Relaxed structures: C6H12CuN2O8

In C6H12CuN2O8, every Cu atom was replaced by Ag or Au. Each began in the structure of C6H12CuN2O8, and the atoms and the lattice relaxed within its symmetry.

C6H12CuN2O8 (P-1), spin-polarized, relaxed in r2SCAN+D3(BJ):
{"group": "P-1", "cell": {"a": 4.765, "b": 6.365, "c": 8.7, "alpha": 87.24, "beta": 88.85, "gamma": 73.67}, "sites": [["C", "2i", 0.0911, 0.3047, 0.1927], ["C", "2i", 0.1069, 0.7983, 0.7148], ["C", "2i", 0.1913, 0.7294, 0.5569], ["Cu", "1a", 0, 0, 0], ["H", "2i", 0.0009, 0.7822, 0.4819], ["H", "2i", 0.2588, 0.5513, 0.5564], ["H", "2i", 0.3442, 0.6107, 0.1626], ["H", "2i", 0.3646, 0.7953, 0.5117], ["H", "2i", 0.4333, 0.3061, 0.9553], ["H", "2i", 0.4366, 0.1362, 0.7773], ["N", "2i", 0.1863, 0.9441, 0.7867], ["O", "2i", 0.1525, 0.239, 0.0552], ["O", "2i", 0.1831, 0.4448, 0.2513], ["O", "2i", 0.3608, 0.0448, 0.7052], ["O", "2i", 0.4094, 0.7375, 0.1209]]}

C6H12CuN2O8 (P-1), spin-polarized, relaxed in rVV10:
{"group": "P-1", "cell": {"a": 4.788, "b": 6.45, "c": 8.734, "alpha": 87.32, "beta": 88.64, "gamma": 73.72}, "sites": [["C", "2i", 0.089, 0.3059, 0.1956], ["C", "2i", 0.108, 0.7976, 0.7118], ["C", "2i", 0.1937, 0.7296, 0.5532], ["Cu", "1a", 0, 0, 0], ["H", "2i", 0.0038, 0.7827, 0.4778], ["H", "2i", 0.2608, 0.5526, 0.5518], ["H", "2i", 0.3478, 0.609, 0.1653], ["H", "2i", 0.3682, 0.7949, 0.5083], ["H", "2i", 0.4279, 0.3078, 0.9539], ["H", "2i", 0.4342, 0.1392, 0.773], ["N", "2i", 0.1856, 0.9439, 0.7838], ["O", "2i", 0.1511, 0.242, 0.0564], ["O", "2i", 0.1819, 0.4456, 0.2548], ["O", "2i", 0.3592, 0.0465, 0.7004], ["O", "2i", 0.4151, 0.7353, 0.1242]]}

C6H12CuN2O8 (P-1), spin-polarized, relaxed in HSE06+D3(BJ):
{"group": "P-1", "cell": {"a": 4.811, "b": 6.458, "c": 8.755, "alpha": 87.61, "beta": 88.23, "gamma": 76.33}, "sites": [["C", "2i", 0.0962, 0.3037, 0.19], ["C", "2i", 0.1033, 0.7995, 0.7163], ["C", "2i", 0.1873, 0.7306, 0.5597], ["Cu", "1a", 0, 0, 0], ["H", "2i", 0.0036, 0.7785, 0.4852], ["H", "2i", 0.2491, 0.5573, 0.5594], ["H", "2i", 0.3361, 0.622, 0.1591], ["H", "2i", 0.3609, 0.7977, 0.5147], ["H", "2i", 0.4414, 0.131, 0.7759], ["H", "2i", 0.446, 0.2899, 0.9569], ["N", "2i", 0.1845, 0.9447, 0.7857], ["O", "2i", 0.1578, 0.2363, 0.0549], ["O", "2i", 0.1875, 0.4442, 0.2468], ["O", "2i", 0.3577, 0.0453, 0.7045], ["O", "2i", 0.3975, 0.7494, 0.1181]]}

C6H12AgN2O8 (P-1), relaxed in rVV10:
{"group": "P-1", "cell": {"a": 4.644, "b": 6.55, "c": 9.149, "alpha": 86.88, "beta": 88.3, "gamma": 74.55}, "sites": [["Ag", "1a", 0, 0, 0], ["C", "2i", 0.0899, 0.318, 0.2075], ["C", "2i", 0.1085, 0.7926, 0.7043], ["C", "2i", 0.191, 0.7319, 0.5512], ["H", "2i", 0.0064, 0.2135, 0.5186], ["H", "2i", 0.2581, 0.5587, 0.5474], ["H", "2i", 0.3686, 0.6052, 0.179], ["H", "2i", 0.3699, 0.7985, 0.5073], ["H", "2i", 0.4046, 0.3236, 0.9447], ["H", "2i", 0.4267, 0.1422, 0.7628], ["N", "2i", 0.1909, 0.9365, 0.7715], ["O", "2i", 0.1531, 0.2691, 0.0727], ["O", "2i", 0.184, 0.4538, 0.2681], ["O", "2i", 0.3683, 0.0411, 0.6928], ["O", "2i", 0.4532, 0.7228, 0.1376]]}

C6H12AgN2O8 (P-1), relaxed in HSE06+D3(BJ):
{"group": "P-1", "cell": {"a": 4.729, "b": 6.579, "c": 9.09, "alpha": 87.3, "beta": 87.85, "gamma": 77.29}, "sites": [["Ag", "1a", 0, 0, 0], ["C", "2i", 0.0952, 0.3152, 0.2019], ["C", "2i", 0.1043, 0.7946, 0.7091], ["C", "2i", 0.1866, 0.7332, 0.5565], ["H", "2i", 0.0008, 0.2174, 0.5136], ["H", "2i", 0.2467, 0.564, 0.5534], ["H", "2i", 0.3612, 0.6147, 0.1755], ["H", "2i", 0.3631, 0.8014, 0.513], ["H", "2i", 0.4203, 0.3097, 0.9462], ["H", "2i", 0.4301, 0.1367, 0.7668], ["N", "2i", 0.1879, 0.9377, 0.7749], ["O", "2i", 0.1588, 0.2618, 0.0695], ["O", "2i", 0.1867, 0.4512, 0.261], ["O", "2i", 0.3595, 0.0421, 0.6977], ["O", "2i", 0.4403, 0.7331, 0.1345]]}
